Relaxed structures: BaSr2Tl3S3Cl3

Biaxial strain was applied to BaSr2Tl3S3Cl3 in the (001) plane. Positive strain is tensile. Indices refer to the conventional cell of the ordered crystal (Cm). On the hexagonal axes of the simpler crystal in which Ba and Sr aren't told apart, (001) is of the type {0001}. The atoms and the rest of the lattice relaxed, so that the only stress is the imposed one.

BaSr2Tl3S3Cl3 (Cm), relaxed in r2SCAN:
{"group": "Cm", "cell": {"a": 7.546, "b": 13.069, "c": 8.263, "beta": 107.74}, "sites": [["Ba", "2a", 0.3144, 0.5, 0.4451], ["Cl", "2a", 0.24, 0, 0.6293], ["Cl", "4b", 0.195, 0.3179, 0.63], ["S", "2a", 0.3997, 0, 0.2143], ["S", "4b", 0.4073, 0.3332, 0.2145], ["Sr", "4b", 0.3051, 0.167, 0.4139], ["Tl", "2a", 0.4964, 0.5, 0.9976], ["Tl", "4b", 0.4982, 0.1653, 0.9906]]}

BaSr2Tl3S3Cl3 (Cm), relaxed in PBEsol:
{"group": "Cm", "cell": {"a": 7.456, "b": 12.914, "c": 8.096, "beta": 107.9}, "sites": [["Ba", "2a", 0.3147, 0.5, 0.4459], ["Cl", "2a", 0.2398, 0, 0.6314], ["Cl", "4b", 0.1962, 0.3183, 0.6323], ["S", "2a", 0.4, 0, 0.2128], ["S", "4b", 0.4064, 0.3335, 0.213], ["Sr", "4b", 0.3054, 0.167, 0.4147], ["Tl", "2a", 0.4959, 0.5, 0.9959], ["Tl", "4b", 0.4976, 0.1653, 0.9892]]}

BaSr2Tl3S3Cl3 (Cm), -2% biaxial strain in the (001) plane, relaxed in r2SCAN:
{"group": "Cm", "cell": {"a": 7.395, "b": 12.807, "c": 8.395, "beta": 107.1}, "sites": [["Ba", "2a", 0.3149, 0.5, 0.4464], ["Cl", "2a", 0.243, 0, 0.6302], ["Cl", "4b", 0.194, 0.3166, 0.631], ["S", "2a", 0.4008, 0, 0.2136], ["S", "4b", 0.4064, 0.3335, 0.2138], ["Sr", "4b", 0.3048, 0.167, 0.413], ["Tl", "2a", 0.4964, 0.5, 0.9975], ["Tl", "4b", 0.4981, 0.1654, 0.9906]]}

BaSr2Tl3S3Cl3 (Cm), -2% biaxial strain in the (001) plane, relaxed in PBEsol:
{"group": "Cm", "cell": {"a": 7.306, "b": 12.654, "c": 8.233, "beta": 107.23}, "sites": [["Ba", "2a", 0.3151, 0.5, 0.4471], ["Cl", "2a", 0.2429, 0, 0.6325], ["Cl", "4b", 0.1952, 0.317, 0.6335], ["S", "2a", 0.4011, 0, 0.2121], ["S", "4b", 0.4055, 0.3338, 0.2123], ["Sr", "4b", 0.305, 0.167, 0.4137], ["Tl", "2a", 0.4961, 0.5, 0.9958], ["Tl", "4b", 0.4975, 0.1655, 0.9891]]}

BaSr2Tl3S3Cl3 (Cm), -1% biaxial strain in the (001) plane, relaxed in r2SCAN:
{"group": "Cm", "cell": {"a": 7.471, "b": 12.938, "c": 8.329, "beta": 107.42}, "sites": [["Ba", "2a", 0.3146, 0.5, 0.4457], ["Cl", "2a", 0.2415, 0, 0.6298], ["Cl", "4b", 0.1945, 0.3172, 0.6306], ["S", "2a", 0.4002, 0, 0.214], ["S", "4b", 0.4069, 0.3333, 0.2142], ["Sr", "4b", 0.3049, 0.167, 0.4134], ["Tl", "2a", 0.4964, 0.5, 0.9975], ["Tl", "4b", 0.4981, 0.1653, 0.9906]]}

BaSr2Tl3S3Cl3 (Cm), -1% biaxial strain in the (001) plane, relaxed in PBEsol:
{"group": "Cm", "cell": {"a": 7.381, "b": 12.784, "c": 8.165, "beta": 107.56}, "sites": [["Ba", "2a", 0.3149, 0.5, 0.4464], ["Cl", "2a", 0.2413, 0, 0.6319], ["Cl", "4b", 0.1957, 0.3177, 0.6329], ["S", "2a", 0.4005, 0, 0.2125], ["S", "4b", 0.4059, 0.3336, 0.2126], ["Sr", "4b", 0.3052, 0.167, 0.4142], ["Tl", "2a", 0.4959, 0.5, 0.9958], ["Tl", "4b", 0.4976, 0.1654, 0.9892]]}

BaSr2Tl3S3Cl3 (Cm), +1% biaxial strain in the (001) plane, relaxed in r2SCAN:
{"group": "Cm", "cell": {"a": 7.622, "b": 13.199, "c": 8.198, "beta": 108.07}, "sites": [["Ba", "2a", 0.3142, 0.5, 0.4444], ["Cl", "2a", 0.2385, 0, 0.6288], ["Cl", "4b", 0.1954, 0.3185, 0.6294], ["S", "2a", 0.3992, 0, 0.2147], ["S", "4b", 0.4077, 0.333, 0.2149], ["Sr", "4b", 0.3052, 0.167, 0.4144], ["Tl", "2a", 0.4965, 0.5, 0.9977], ["Tl", "4b", 0.4982, 0.1653, 0.9908]]}

BaSr2Tl3S3Cl3 (Cm), +1% biaxial strain in the (001) plane, relaxed in PBEsol:
{"group": "Cm", "cell": {"a": 7.53, "b": 13.042, "c": 8.028, "beta": 108.24}, "sites": [["Ba", "2a", 0.3145, 0.5, 0.4454], ["Cl", "2a", 0.2383, 0, 0.6308], ["Cl", "4b", 0.1966, 0.3189, 0.6316], ["S", "2a", 0.3995, 0, 0.2132], ["S", "4b", 0.4068, 0.3333, 0.2133], ["Sr", "4b", 0.3055, 0.167, 0.4153], ["Tl", "2a", 0.4959, 0.5, 0.9961], ["Tl", "4b", 0.4977, 0.1653, 0.9894]]}

BaSr2Tl3S3Cl3 (Cm), +2% biaxial strain in the (001) plane, relaxed in r2SCAN:
{"group": "Cm", "cell": {"a": 7.697, "b": 13.33, "c": 8.133, "beta": 108.4}, "sites": [["Ba", "2a", 0.314, 0.5, 0.4438], ["Cl", "2a", 0.2371, 0, 0.6282], ["Cl", "4b", 0.1958, 0.3191, 0.6287], ["S", "2a", 0.3987, 0, 0.2151], ["S", "4b", 0.4082, 0.3329, 0.2152], ["Sr", "4b", 0.3054, 0.167, 0.4149], ["Tl", "2a", 0.4968, 0.5, 0.9979], ["Tl", "4b", 0.4982, 0.1654, 0.9909]]}

BaSr2Tl3S3Cl3 (Cm), +2% biaxial strain in the (001) plane, relaxed in PBEsol:
{"group": "Cm", "cell": {"a": 7.605, "b": 13.171, "c": 7.963, "beta": 108.59}, "sites": [["Ba", "2a", 0.3143, 0.5, 0.4448], ["Cl", "2a", 0.2368, 0, 0.63], ["Cl", "4b", 0.1969, 0.3195, 0.6307], ["S", "2a", 0.399, 0, 0.2135], ["S", "4b", 0.4072, 0.3332, 0.2136], ["Sr", "4b", 0.3057, 0.167, 0.4158], ["Tl", "2a", 0.4961, 0.5, 0.9964], ["Tl", "4b", 0.4978, 0.1653, 0.9897]]}

BaSr2Tl3S3Cl3 (Cm), +2% biaxial strain in the (001) plane, other dimensions held, relaxed in r2SCAN:
{"group": "Cm", "cell": {"a": 7.697, "b": 13.33, "c": 8.276, "beta": 108.08}, "sites": [["Ba", "2a", 0.3133, 0.5, 0.4415], ["Cl", "2a", 0.2351, 0, 0.6235], ["Cl", "4b", 0.1944, 0.3193, 0.624], ["S", "2a", 0.3993, 0, 0.2162], ["S", "4b", 0.4084, 0.3325, 0.2163], ["Sr", "4b", 0.3051, 0.1669, 0.4143], ["Tl", "2a", 0.4984, 0.5, 0.0027], ["Tl", "4b", 0.4998, 0.1655, 0.9958]]}

BaSr2Tl3S3Cl3 (Cm), +2% biaxial strain in the (001) plane, other dimensions held, relaxed in PBEsol:
{"group": "Cm", "cell": {"a": 7.605, "b": 13.171, "c": 8.112, "beta": 108.23}, "sites": [["Ba", "2a", 0.3136, 0.5, 0.4423], ["Cl", "2a", 0.2347, 0, 0.6249], ["Cl", "4b", 0.1954, 0.3198, 0.6256], ["S", "2a", 0.3997, 0, 0.2147], ["S", "4b", 0.4075, 0.3328, 0.2148], ["Sr", "4b", 0.3054, 0.1669, 0.4151], ["Tl", "2a", 0.4979, 0.5, 0.0017], ["Tl", "4b", 0.4996, 0.1654, 0.995]]}
